Crystal record: CaNiO3 (I4/mcm)

The starting structure is a calculated one from the Alexandria database (agm002297776).

Method
r2SCAN: meta-GGA DFT (our DFT code), gave the structure
HSE06: hybrid DFT (our DFT code), at the r2SCAN geometry
PBEsol: plane-wave DFT (our DFT code), relaxed for itself
CHGNet 0.3.0: machine-learned potential, relaxed for itself

Computing times, on virtual CPUs of a shared AMD EPYC server
Method | k-points | One run
r2SCAN (our DFT code) | 9×9×9 | 71 s on 2 CPUs
r2SCAN (VASP) | 9×9×9 | not given
PBEsol (our DFT code) | 9×9×9 | 76 s on 1 CPU
r2SCAN (our DFT code, second run) | 9×9×9 | 53 s on 1 CPU
HSE06 (our DFT code) | 9×9×9 | 48 s on 16 CPUs
HSEsol (our DFT code) | 5×5×5 | 43 s on 4 CPUs
CHGNet 0.3.0 | n/a | under 1 s on 1 CPU
PBEsol+DMFT (w2dynamics) | 8×8×8 | not given
One run is the wall time to compute the 10-atom cell from scratch, at fixed geometry with those k-points, plus any analysis of its bands, orbitals and charges, which differs between methods. DMFT's k-points and times are for primitive cells, which can have fewer atoms, and one run covers its bands and all the iterations of its loop.

r2SCAN tends to overstate a metal's moments. HSE06 tends to make a metal's bands too wide and its moments too large, so a GGA is often nearer to measurement. The density of states is a broadened average over interpolated bands, and can be 20% or more from the value at the Fermi level itself. The spins were started parallel, and another order may lie lower.

Structure
data_CaNiO3
_symmetry_space_group_name_H-M 'I4/mcm'
_symmetry_Int_Tables_number 140
_cell_length_a 5.104
_cell_length_b 5.104
_cell_length_c 7.742
_cell_angle_alpha 90
_cell_angle_beta 90
_cell_angle_gamma 90
loop_
_atom_site_label
_atom_site_fract_x
_atom_site_fract_y
_atom_site_fract_z
O1 0 0 0.25
O2 0.3126 0.1874 0
Ca1 0 0.5 0.25
Ni1 0 0 0

Properties
Property | Method and value
Formation energy (eV/atom) | r2SCAN gives −1.793
Spin moment per atom (μB) | r2SCAN gives 0.00, HSE06 gives 0.00, PBEsol gives 0.08
Volume per atom (Å³) | r2SCAN gives 10.08, CHGNet 0.3.0 gives 10.61
Density of states at E_F (states/eV per atom) | r2SCAN gives 0.68, HSE06 gives 0.18, PBEsol gives 0.96

It has no band gap in r2SCAN, and the states at the Fermi level are mainly O p and Ni d. It has none in HSE06 either. Dynamical mean-field theory (PBEsol+DMFT in w2dynamics; U = 8.9 eV and J = 0.93 eV on Ni d; a static U of 8 eV on O p) describes the paramagnet at 600 K. Such results depend on U and J, and some true Mott insulators stay metals. The paramagnet is a Fermi liquid. It has a mass enhancement of 1.2 and no large unscreened d moment.

Stability
At 0 K, PBEsol finds it unstable, with imaginary vibration at the zone centre (down to 73i cm⁻¹).